Relaxed structures: MgZr2Ga

In MgZr2Ga, every Ga atom was replaced by Si, Zn or Ge. Each began in the structure of MgZr2Ga, and the atoms and the lattice relaxed within its symmetry.

MgZr2Ga (P4/mmm), relaxed in PBEsol (our DFT code):
{"group": "P4/mmm", "cell": {"a": 4.303, "c": 4.183}, "sites": [["Ga", "1c", 0.5, 0.5, 0], ["Mg", "1a", 0, 0, 0], ["Zr", "2e", 0, 0.5, 0.5]]}

MgZr2Ga (P4/mmm), relaxed in SG4 (VASP):
{"group": "P4/mmm", "cell": {"a": 4.313, "c": 4.183}, "sites": [["Ga", "1c", 0.5, 0.5, 0], ["Mg", "1a", 0, 0, 0], ["Zr", "2e", 0, 0.5, 0.5]]}

MgZr2Ga (P4/mmm), relaxed in LDA (GPAW):
{"group": "P4/mmm", "cell": {"a": 4.261, "c": 4.133}, "sites": [["Ga", "1c", 0.5, 0.5, 0], ["Mg", "1a", 0, 0, 0], ["Zr", "2e", 0, 0.5, 0.5]]}

MgZr2Ga (P4/mmm), relaxed in MS2 (VASP):
{"group": "P4/mmm", "cell": {"a": 4.342, "c": 4.173}, "sites": [["Ga", "1c", 0.5, 0.5, 0], ["Mg", "1a", 0, 0, 0], ["Zr", "2e", 0, 0.5, 0.5]]}

MgZr2Ga (P4/mmm), relaxed in HSE06 (our DFT code):
{"group": "P4/mmm", "cell": {"a": 4.349, "c": 4.219}, "sites": [["Ga", "1c", 0.5, 0.5, 0], ["Mg", "1a", 0, 0, 0], ["Zr", "2e", 0, 0.5, 0.5]]}

MgZr2Si (P4/mmm), relaxed in PBEsol (our DFT code):
{"group": "P4/mmm", "cell": {"a": 4.249, "c": 4.142}, "sites": [["Mg", "1a", 0, 0, 0], ["Si", "1c", 0.5, 0.5, 0], ["Zr", "2e", 0, 0.5, 0.5]]}

MgZr2Si (P4/mmm), relaxed in SG4 (VASP):
{"group": "P4/mmm", "cell": {"a": 4.259, "c": 4.13}, "sites": [["Mg", "1a", 0, 0, 0], ["Si", "1c", 0.5, 0.5, 0], ["Zr", "2e", 0, 0.5, 0.5]]}

MgZr2Si (P4/mmm), relaxed in LDA (GPAW):
{"group": "P4/mmm", "cell": {"a": 4.207, "c": 4.107}, "sites": [["Mg", "1a", 0, 0, 0], ["Si", "1c", 0.5, 0.5, 0], ["Zr", "2e", 0, 0.5, 0.5]]}

MgZr2Si (P4/mmm), relaxed in MS2 (VASP):
{"group": "P4/mmm", "cell": {"a": 4.287, "c": 4.144}, "sites": [["Mg", "1a", 0, 0, 0], ["Si", "1c", 0.5, 0.5, 0], ["Zr", "2e", 0, 0.5, 0.5]]}

MgZr2Si (P4/mmm), relaxed in HSE06 (our DFT code):
{"group": "P4/mmm", "cell": {"a": 4.329, "c": 4.086}, "sites": [["Mg", "1a", 0, 0, 0], ["Si", "1c", 0.5, 0.5, 0], ["Zr", "2e", 0, 0.5, 0.5]]}

MgZr2Zn (P4/mmm), relaxed in PBEsol (our DFT code):
{"group": "P4/mmm", "cell": {"a": 4.301, "c": 4.171}, "sites": [["Mg", "1a", 0, 0, 0], ["Zn", "1c", 0.5, 0.5, 0], ["Zr", "2e", 0, 0.5, 0.5]]}

MgZr2Zn (P4/mmm), relaxed in SG4 (VASP):
{"group": "P4/mmm", "cell": {"a": 4.322, "c": 4.158}, "sites": [["Mg", "1a", 0, 0, 0], ["Zn", "1c", 0.5, 0.5, 0], ["Zr", "2e", 0, 0.5, 0.5]]}

MgZr2Zn (P4/mmm), relaxed in LDA (GPAW):
{"group": "P4/mmm", "cell": {"a": 4.237, "c": 4.142}, "sites": [["Mg", "1a", 0, 0, 0], ["Zn", "1c", 0.5, 0.5, 0], ["Zr", "2e", 0, 0.5, 0.5]]}

MgZr2Zn (P4/mmm), relaxed in MS2 (VASP):
{"group": "P4/mmm", "cell": {"a": 4.383, "c": 4.097}, "sites": [["Mg", "1a", 0, 0, 0], ["Zn", "1c", 0.5, 0.5, 0], ["Zr", "2e", 0, 0.5, 0.5]]}

MgZr2Zn (P4/mmm), relaxed in HSE06 (our DFT code):
{"group": "P4/mmm", "cell": {"a": 4.453, "c": 4.042}, "sites": [["Mg", "1a", 0, 0, 0], ["Zn", "1c", 0.5, 0.5, 0], ["Zr", "2e", 0, 0.5, 0.5]]}

MgZr2Ge (P4/mmm), relaxed in PBEsol (our DFT code):
{"group": "P4/mmm", "cell": {"a": 4.255, "c": 4.228}, "sites": [["Ge", "1c", 0.5, 0.5, 0], ["Mg", "1a", 0, 0, 0], ["Zr", "2e", 0, 0.5, 0.5]]}

MgZr2Ge (P4/mmm), relaxed in SG4 (VASP):
{"group": "P4/mmm", "cell": {"a": 4.265, "c": 4.219}, "sites": [["Ge", "1c", 0.5, 0.5, 0], ["Mg", "1a", 0, 0, 0], ["Zr", "2e", 0, 0.5, 0.5]]}

MgZr2Ge (P4/mmm), relaxed in LDA (GPAW):
{"group": "P4/mmm", "cell": {"a": 4.211, "c": 4.184}, "sites": [["Ge", "1c", 0.5, 0.5, 0], ["Mg", "1a", 0, 0, 0], ["Zr", "2e", 0, 0.5, 0.5]]}

MgZr2Ge (P4/mmm), relaxed in MS2 (VASP):
{"group": "P4/mmm", "cell": {"a": 4.302, "c": 4.209}, "sites": [["Ge", "1c", 0.5, 0.5, 0], ["Mg", "1a", 0, 0, 0], ["Zr", "2e", 0, 0.5, 0.5]]}

MgZr2Ge (P4/mmm), relaxed in HSE06 (our DFT code):
{"group": "P4/mmm", "cell": {"a": 4.338, "c": 4.177}, "sites": [["Ge", "1c", 0.5, 0.5, 0], ["Mg", "1a", 0, 0, 0], ["Zr", "2e", 0, 0.5, 0.5]]}

MgZr2Si (P4/mmm), held on the lattice of MgZr2Ga, relaxed in r2SCAN (our DFT code):
{"group": "P4/mmm", "cell": {"a": 4.354, "c": 4.211}, "sites": [["Mg", "1a", 0, 0, 0], ["Si", "1c", 0.5, 0.5, 0], ["Zr", "2e", 0, 0.5, 0.5]]}

MgZr2Si (P4/mmm), held on the lattice of MgZr2Ga, relaxed in PBEsol (our DFT code):
{"group": "P4/mmm", "cell": {"a": 4.303, "c": 4.183}, "sites": [["Mg", "1a", 0, 0, 0], ["Si", "1c", 0.5, 0.5, 0], ["Zr", "2e", 0, 0.5, 0.5]]}

MgZr2Si (P4/mmm), held on the lattice of MgZr2Ga, relaxed in SG4 (VASP):
{"group": "P4/mmm", "cell": {"a": 4.313, "c": 4.182}, "sites": [["Mg", "1a", 0, 0, 0], ["Si", "1c", 0.5, 0.5, 0], ["Zr", "2e", 0, 0.5, 0.5]]}

MgZr2Si (P4/mmm), held on the lattice of MgZr2Ga, relaxed in LDA (GPAW):
{"group": "P4/mmm", "cell": {"a": 4.261, "c": 4.133}, "sites": [["Mg", "1a", 0, 0, 0], ["Si", "1c", 0.5, 0.5, 0], ["Zr", "2e", 0, 0.5, 0.5]]}

MgZr2Si (P4/mmm), held on the lattice of MgZr2Ga, relaxed in MS2 (VASP):
{"group": "P4/mmm", "cell": {"a": 4.342, "c": 4.174}, "sites": [["Mg", "1a", 0, 0, 0], ["Si", "1c", 0.5, 0.5, 0], ["Zr", "2e", 0, 0.5, 0.5]]}

MgZr2Si (P4/mmm), held on the lattice of MgZr2Ga, relaxed in HSE06 (our DFT code):
{"group": "P4/mmm", "cell": {"a": 4.349, "c": 4.219}, "sites": [["Mg", "1a", 0, 0, 0], ["Si", "1c", 0.5, 0.5, 0], ["Zr", "2e", 0, 0.5, 0.5]]}
